Relaxed structures: Ti4Co7Ge6

In Ti4Co7Ge6, one Ti atom in 8 was replaced by Sc, Mo or W. All runs used one cell of 34 atoms, in which the atoms and the lattice relaxed.

Sc substituting for Ti in Ti4Co7Ge6 (Im-3m), 1 in 8, relaxed in r2SCAN:
{"group": "R-3m", "cell": {"a": 10.778, "c": 13.153}, "sites": [["Co", "6c", 0, 0, 0.249], ["Co", "18f", 0, 0.2549, 0], ["Co", "18g", 0, 0.2485, 0.5], ["Ge", "18h", 0.1038, 0.2076, 0.6459], ["Ge", "18h", 0.1061, 0.2122, 0.1454], ["Sc", "3a", 0, 0, 0], ["Ti", "3b", 0, 0, 0.5], ["Ti", "9d", 0, 0.5, 0.5], ["Ti", "9e", 0, 0.5, 0]]}

Sc substituting for Ti in Ti4Co7Ge6 (Im-3m), 1 in 8, relaxed in PBEsol:
{"group": "R-3m", "cell": {"a": 10.732, "c": 13.099}, "sites": [["Co", "6c", 0, 0, 0.2489], ["Co", "18f", 0, 0.2546, 0], ["Co", "18g", 0, 0.2486, 0.5], ["Ge", "18h", 0.1035, 0.207, 0.6462], ["Ge", "18h", 0.1057, 0.2114, 0.1459], ["Sc", "3a", 0, 0, 0], ["Ti", "3b", 0, 0, 0.5], ["Ti", "9d", 0, 0.5, 0.5], ["Ti", "9e", 0, 0.5, 0]]}

Mo substituting for Ti in Ti4Co7Ge6 (Im-3m), 1 in 8, spin-polarized, relaxed in r2SCAN (doubtful: the cells may be in different spin or electronic states, so their differences needn't come from the stated change):
{"group": "R-3m", "cell": {"a": 10.822, "c": 13.196}, "sites": [["Co", "6c", 0, 0, 0.2469], ["Co", "18f", 0, 0.2513, 0], ["Co", "18g", 0, 0.2506, 0.5], ["Ge", "18h", 0.102, 0.204, 0.6476], ["Ge", "18h", 0.1027, 0.2054, 0.1459], ["Mo", "3a", 0, 0, 0], ["Ti", "3b", 0, 0, 0.5], ["Ti", "9d", 0, 0.5, 0.5], ["Ti", "9e", 0, 0.5, 0]]}

Mo substituting for Ti in Ti4Co7Ge6 (Im-3m), 1 in 8, spin-polarized, relaxed in PBEsol:
{"group": "R-3m", "cell": {"a": 10.694, "c": 13.083}, "sites": [["Co", "6c", 0, 0, 0.2495], ["Co", "18f", 0, 0.252, 0], ["Co", "18g", 0, 0.2496, 0.5], ["Ge", "18h", 0.1035, 0.207, 0.1442], ["Ge", "18h", 0.1038, 0.2076, 0.6457], ["Mo", "3a", 0, 0, 0], ["Ti", "3b", 0, 0, 0.5], ["Ti", "9d", 0, 0.5, 0.5], ["Ti", "9e", 0, 0.5, 0]]}

W substituting for Ti in Ti4Co7Ge6 (Im-3m), 1 in 8, spin-polarized, relaxed in r2SCAN (doubtful: the cells may be in different spin or electronic states, so their differences needn't come from the stated change):
{"group": "R-3m", "cell": {"a": 10.811, "c": 13.214}, "sites": [["Co", "6c", 0, 0, 0.2479], ["Co", "18f", 0, 0.2493, 0], ["Co", "18g", 0, 0.2508, 0.5], ["Ge", "18h", 0.1024, 0.2048, 0.6475], ["Ge", "18h", 0.1025, 0.2051, 0.1467], ["Ti", "3b", 0, 0, 0.5], ["Ti", "9d", 0, 0.5, 0.5], ["Ti", "9e", 0, 0.5, 0], ["W", "3a", 0, 0, 0]]}

W substituting for Ti in Ti4Co7Ge6 (Im-3m), 1 in 8, spin-polarized, relaxed in PBEsol:
{"group": "R-3m", "cell": {"a": 10.689, "c": 13.098}, "sites": [["Co", "6c", 0, 0, 0.25], ["Co", "18f", 0, 0.25, 0], ["Co", "18g", 0, 0.2497, 0.5], ["Ge", "18h", 0.1037, 0.2074, 0.1453], ["Ge", "18h", 0.1042, 0.2084, 0.6457], ["Ti", "3b", 0, 0, 0.5], ["Ti", "9d", 0, 0.5, 0.5], ["Ti", "9e", 0, 0.5, 0], ["W", "3a", 0, 0, 0]]}
